Relaxed structures: TiHg2Cd

One point defect at a time was put into TiHg2Cd: Hg-on-Ti antisite; Hg vacancy. The perfect cell has 32 atoms. Its lattice was held, and the atoms relaxed.

A neutral Hg-on-Ti antisite in TiHg2Cd (P4/mmm), 32-atom cell, spin-polarized, relaxed in r2SCAN:
{"group": "I4/mmm", "cell": {"a": 8.805, "c": 16.604}, "sites": [["Cd", "8f", 0.25, 0.25, 0.25], ["Cd", "8h", 0.248, 0.248, 0.5], ["Hg", "2a", 0, 0, 0], ["Hg", "16n", 0, 0.2492, 0.3752], ["Hg", "16n", 0, 0.256, 0.1279], ["Ti", "2b", 0, 0, 0.5], ["Ti", "4c", 0, 0.5, 0], ["Ti", "4d", 0, 0.5, 0.25], ["Ti", "4e", 0, 0, 0.2508]]}

A neutral Hg-on-Ti antisite in TiHg2Cd (P4/mmm), 32-atom cell, spin-polarized, relaxed in PBEsol:
{"group": "I4/mmm", "cell": {"a": 8.723, "c": 16.163}, "sites": [["Cd", "8f", 0.25, 0.25, 0.25], ["Cd", "8h", 0.2483, 0.2483, 0.5], ["Hg", "2a", 0, 0, 0], ["Hg", "16n", 0, 0.2477, 0.375], ["Hg", "16n", 0, 0.2563, 0.1282], ["Ti", "2b", 0, 0, 0.5], ["Ti", "4c", 0, 0.5, 0], ["Ti", "4d", 0, 0.5, 0.25], ["Ti", "4e", 0, 0, 0.2497]]}

A neutral Hg vacancy in TiHg2Cd (P4/mmm), 32-atom cell, spin-polarized, relaxed in r2SCAN:
{"group": "Immm", "cell": {"a": 8.805, "b": 8.805, "c": 16.604}, "sites": [["Cd", "8l", 0, 0.2362, 0.1194], ["Cd", "8l", 0, 0.2467, 0.3747], ["Hg", "2b", 0, 0.5, 0.5], ["Hg", "2c", 0, 0, 0.5], ["Hg", "2d", 0, 0.5, 0], ["Hg", "4i", 0, 0, 0.2476], ["Hg", "4j", 0, 0.5, 0.2443], ["Hg", "8k", 0.25, 0.25, 0.25], ["Hg", "8n", 0.2436, 0.2362, 0], ["Ti", "8m", 0.2419, 0.5, 0.3723], ["Ti", "8m", 0.2487, 0.5, 0.1237]]}

A neutral Hg vacancy in TiHg2Cd (P4/mmm), 32-atom cell, spin-polarized, relaxed in PBEsol:
{"group": "Immm", "cell": {"a": 8.723, "b": 8.723, "c": 16.163}, "sites": [["Cd", "8l", 0, 0.2522, 0.1256], ["Cd", "8l", 0, 0.2644, 0.3813], ["Hg", "2a", 0, 0, 0], ["Hg", "2c", 0, 0, 0.5], ["Hg", "2d", 0, 0.5, 0], ["Hg", "4i", 0, 0, 0.2571], ["Hg", "4j", 0, 0.5, 0.2532], ["Hg", "8k", 0.25, 0.25, 0.25], ["Hg", "8n", 0.2462, 0.2612, 0.5], ["Ti", "8m", 0.2428, 0, 0.1269], ["Ti", "8m", 0.2499, 0, 0.3763]]}
